ScPd5Ag2 (I4/mmm)

The starting structure is a calculated one from the Alexandria database (agm005963505).

How was it computed?
r2SCAN: meta-GGA DFT (our DFT code), gave the structure
HSE06: hybrid DFT (our DFT code), at the r2SCAN geometry
PBEsol: plane-wave DFT (our DFT code), relaxed for itself
MACE-MPA-0: machine-learned potential, relaxed for itself

Computing times, on virtual CPUs of a shared AMD EPYC server
Method | k-points | One run
r2SCAN (our DFT code) | 9×9×9 | 74 s on 1 CPU
r2SCAN (VASP) | 9×9×9 | not given
PBEsol (our DFT code) | 9×9×9 | 44 s on 1 CPU
v2-sregTM (VASP) | 9×9×9 | not given
r2SCAN+D3(BJ) (our DFT code) | 9×9×9 | 37 s on 1 CPU
HSE06 (our DFT code) | 9×9×9 | 50 s on 16 CPUs
MACE-MPA-0 | n/a | under 1 s on 1 CPU
One run is the wall time to compute the 8-atom cell from scratch, at fixed geometry with those k-points, plus any analysis of its bands, orbitals and charges, which differs between methods.

HSE06 tends to make a metal's bands too wide and its moments too large, so a GGA is often nearer to measurement. The density of states is a broadened average over interpolated bands, and can be 20% or more from the value at the Fermi level itself.

Where are the atoms?
The crystal is tetragonal (I4/mmm). Its primitive cell in extended XYZ format, in Å:
8
Lattice="-4.0271 0 0 0 4.0271 0 2.0136 -2.0136 -7.8367" pbc="T T T"
Sc 0 0 0
Pd -2.014 2.014 0
Pd -2.014 0 -5.918
Pd 0 2.014 -1.919
Pd 0 2.014 -5.918
Pd -2.014 0 -1.919
Ag -2.014 2.014 -3.908
Ag 0 0 -3.929

What is known of its stability?
At 0 K, PBEsol finds no imaginary vibration at the zone centre.

What does the calculation predict?
Property | Method and value
Formation energy (eV/atom) | r2SCAN gives −0.483, PBEsol gives −0.452, MACE-MPA-0 gives −0.445
Volume per atom (Å³) | r2SCAN gives 15.89, PBEsol gives 15.45, MACE-MPA-0 gives 16.49
Bulk modulus (GPa) | PBEsol gives 161, MACE-MPA-0 gives 117
Density of states at E_F (states/eV per atom) | r2SCAN gives 0.47, HSE06 gives 0.25, PBEsol gives 0.58
Shear modulus (GPa) | PBEsol gives 59, MACE-MPA-0 gives 43
Debye temperature from elasticity (K) | PBEsol gives 317, MACE-MPA-0 gives 271

It has no band gap in r2SCAN, and the states at the Fermi level are mainly Pd d. It has none in HSE06 either. With 12×12×12 k-points in place of 9×9×9, r2SCAN gives a density of states at E_F of 0.43 states/eV per atom.